Relaxed structures: MgCrF6

In MgCrF6, one Cr atom in 4 was replaced by Fe or In. All runs used one cell of 32 atoms, in which the atoms and the lattice relaxed.

MgCrF6 (R-3), spin-polarized, relaxed in r2SCAN:
{"group": "R-3", "cell": {"a": 5.022, "c": 13.201}, "sites": [["Cr", "3b", 0, 0, 0.5], ["F", "18f", 0.0165, 0.6188, 0.2467], ["Mg", "3a", 0, 0, 0]]}

MgCrF6 (R-3), spin-polarized, relaxed in PBEsol:
{"group": "R-3", "cell": {"a": 5.16, "c": 13.175}, "sites": [["Cr", "3b", 0, 0, 0.5], ["F", "18f", 0.0161, 0.5946, 0.2465], ["Mg", "3a", 0, 0, 0]]}

MgCrF6 (R-3), spin-polarized, relaxed in r2SCAN+rVV10:
{"group": "R-3", "cell": {"a": 4.912, "c": 13.214}, "sites": [["Cr", "3b", 0, 0, 0.5], ["F", "18f", 0.0165, 0.6343, 0.2468], ["Mg", "3a", 0, 0, 0]]}

MgCrF6 (R-3), spin-polarized, relaxed in HSE06:
{"group": "R-3", "cell": {"a": 5.215, "c": 13.173}, "sites": [["Cr", "3b", 0, 0, 0.5], ["F", "18f", 0.017, 0.5814, 0.2464], ["Mg", "3a", 0, 0, 0]]}

MgCrF6 (R-3), spin-polarized, relaxed in HSEsol:
{"group": "R-3", "cell": {"a": 5.122, "c": 13.083}, "sites": [["Cr", "3b", 0, 0, 0.5], ["F", "18f", 0.0171, 0.5925, 0.2465], ["Mg", "3a", 0, 0, 0]]}

Fe substituting for Cr in MgCrF6 (R-3), 1 in 4, spin-polarized, relaxed in r2SCAN:
{"group": "R-3", "cell": {"a": 10.032, "c": 13.218}, "sites": [["Cr", "9d", 0, 0.5, 0.5], ["F", "18f", 0.0089, 0.1989, 0.7536], ["F", "18f", 0.0089, 0.6988, 0.7534], ["F", "18f", 0.0223, 0.1605, 0.4192], ["F", "18f", 0.0315, 0.8568, 0.9133], ["Fe", "3b", 0, 0, 0.5], ["Mg", "3a", 0, 0, 0], ["Mg", "9e", 0, 0.5, 0]]}

Fe substituting for Cr in MgCrF6 (R-3), 1 in 4, spin-polarized, relaxed in PBEsol:
{"group": "R-3", "cell": {"a": 10.281, "c": 13.199}, "sites": [["Cr", "9d", 0, 0.5, 0.5], ["F", "18f", 0.0088, 0.7088, 0.7545], ["F", "18f", 0.0098, 0.2091, 0.7537], ["F", "18f", 0.0319, 0.1614, 0.4185], ["F", "18f", 0.0422, 0.8674, 0.9132], ["Fe", "3b", 0, 0, 0.5], ["Mg", "3a", 0, 0, 0], ["Mg", "9e", 0, 0.5, 0]]}

Fe substituting for Cr in MgCrF6 (R-3), 1 in 4, spin-polarized, relaxed in r2SCAN+rVV10:
{"group": "R-3", "cell": {"a": 9.807, "c": 13.234}, "sites": [["Cr", "9d", 0, 0.5, 0.5], ["F", "18f", 0.0088, 0.1911, 0.7537], ["F", "18f", 0.0089, 0.6912, 0.7533], ["F", "18f", 0.0143, 0.1603, 0.4192], ["F", "18f", 0.0238, 0.849, 0.9133], ["Fe", "3b", 0, 0, 0.5], ["Mg", "3a", 0, 0, 0], ["Mg", "9e", 0, 0.5, 0]]}

In substituting for Cr in MgCrF6 (R-3), 1 in 4, spin-polarized, relaxed in r2SCAN:
{"group": "R-3", "cell": {"a": 10.16, "c": 13.469}, "sites": [["Cr", "9d", 0, 0.5, 0.5], ["F", "18f", 0.0063, 0.7016, 0.7606], ["F", "18f", 0.0152, 0.204, 0.7544], ["F", "18f", 0.0191, 0.1729, 0.4102], ["F", "18f", 0.04, 0.8648, 0.9143], ["In", "3b", 0, 0, 0.5], ["Mg", "3a", 0, 0, 0], ["Mg", "9e", 0, 0.5, 0]]}

In substituting for Cr in MgCrF6 (R-3), 1 in 4, spin-polarized, relaxed in PBEsol:
{"group": "R-3", "cell": {"a": 10.45, "c": 13.412}, "sites": [["Cr", "9d", 0, 0.5, 0.5], ["F", "18f", 0.0041, 0.7113, 0.7636], ["F", "18f", 0.0175, 0.2163, 0.7516], ["F", "18f", 0.0281, 0.173, 0.4105], ["F", "18f", 0.056, 0.8801, 0.9144], ["In", "3b", 0, 0, 0.5], ["Mg", "3a", 0, 0, 0], ["Mg", "9e", 0, 0.5, 0]]}

In substituting for Cr in MgCrF6 (R-3), 1 in 4, spin-polarized, relaxed in r2SCAN+rVV10:
{"group": "R-3", "cell": {"a": 9.881, "c": 13.513}, "sites": [["Cr", "9d", 0, 0.5, 0.5], ["F", "18f", 0.0062, 0.6926, 0.7598], ["F", "18f", 0.0092, 0.1722, 0.4095], ["F", "18f", 0.0138, 0.1941, 0.7557], ["F", "18f", 0.03, 0.8548, 0.9142], ["In", "3b", 0, 0, 0.5], ["Mg", "3a", 0, 0, 0], ["Mg", "9e", 0, 0.5, 0]]}
